YMn4Co3O12 (Im-3)

The starting structure is that of EuCu3Mn4O12 (Im-3), with Cu replaced by Co, and Eu replaced by Y.

VASP relaxed the atoms and the lattice in PBE+U, with PBE PAW potentials (O, Mn_pv, Co, Y_sv), a 520 eV cutoff, Gaussian smearing of 0.05 eV, U = 3.9 eV on Mn d, U = 3.32 eV on Co d and 4×4×4 k-points along the computed cell's own vectors. r2SCAN was run once at that geometry, with no U, from the same starting spins. The spins are collinear and spin–orbit coupling is left out, so no moment has an orbital part. An atom's moment is the part within a sphere round it, so the atoms' moments needn't add up to the cell's. In a test, such moments on V to Ni lay typically 0.2 to 0.4 μB from measured ordered moments. In a test, a search of spin orders like the one below ended with antiparallel spins for three in four known antiferromagnets, and with parallel ones for seven in eight ferromagnets.

Computing times, on virtual CPUs of a shared Intel Xeon server
Method | k-points | Work | Runs | Total CPU time
PBE+U (VASP) | 4×4×4 | 1 cell of 20 atoms, relaxed | 15 | 7.7 h
r2SCAN (VASP) | 4×4×4 | 1 cell of 20 atoms, fixed geometry | 1 | 30 min
A total includes any relaxation, mostly from another method's geometry, and further runs for band edges, spin states, other properties or references, whose cells and meshes can differ.

In a metal, r2SCAN tends to overstate moments. The PBE+U formation energy is against the pure elements, each relaxed by the same method but with no U on Mn or Co. It includes the fitted corrections of Wang et al. (2021) that the Materials Project uses: −0.687 eV for each O, −1.668 eV for each Mn and −1.638 eV for each Co. In a test on known compounds, such values lay typically 0.05 eV per atom from measured enthalpies, and over 0.18 in one case of ten. It doesn't show whether the crystal is stable against other compounds.

Net spin moment of the 20-atom cell: PBE+U gives 22.00 μB, r2SCAN gives 18.62 μB
Formation energy: PBE+U gives −1.947 eV/atom
Volume: PBE+U gives 10.25 Å³ per atom

In PBE+U the state given has parallel spins, and no gap or one of under 0.1 eV. Its spins started with sizes of 5 μB on Mn and 0.6 μB on Co. The crystal was first relaxed from a start with parallel spins, and two other patterns of signs were then tried at that geometry. The first state is the one given. The nearest other had antiparallel spins that don't cancel, with a net moment of 10.00 μB for this cell, and lay 219 meV per atom of Co or Mn above it. An order that wasn't tried may lie lower. The relaxation kept the symmetry of the atoms and their starting spins. Any distortions of under 0.02 Å were then averaged out. r2SCAN reached another spin state than PBE+U did.

The crystal is cubic (Im-3). Its 20-atom cell in POSCAR format:
YMn4Co3O12
1.0
-3.715 3.715 3.715
3.715 -3.715 3.715
3.715 3.715 -3.715
O Mn Co Y
12 4 3 1
Direct
0.7014 0.8777 0.1763
0.2986 0.1223 0.8237
0.1763 0.2986 0.4749
0.1763 0.7014 0.8777
0.7014 0.5251 0.8237
0.2986 0.4749 0.1763
0.4749 0.1763 0.2986
0.8237 0.7014 0.5251
0.8777 0.1763 0.7014
0.8237 0.2986 0.1223
0.5251 0.8237 0.7014
0.1223 0.8237 0.2986
0 0.5 0
0 0 0.5
0.5 0.5 0.5
0.5 0 0
0 0.5 0.5
0.5 0 0.5
0.5 0.5 0
0 0 0

Spin moments in μB, in the same order of atoms:
PBE+U: −0.06 −0.06 −0.06 −0.06 −0.06 −0.06 −0.06 −0.06 −0.06 −0.06 −0.06 −0.06 3.62 3.62 3.62 3.62 2.58 2.58 2.58 0.04
r2SCAN: −0.03 −0.03 −0.03 −0.03 −0.03 −0.03 −0.03 −0.03 −0.03 −0.03 −0.03 −0.03 3.40 3.40 3.40 3.40 1.61 1.61 1.61 0.02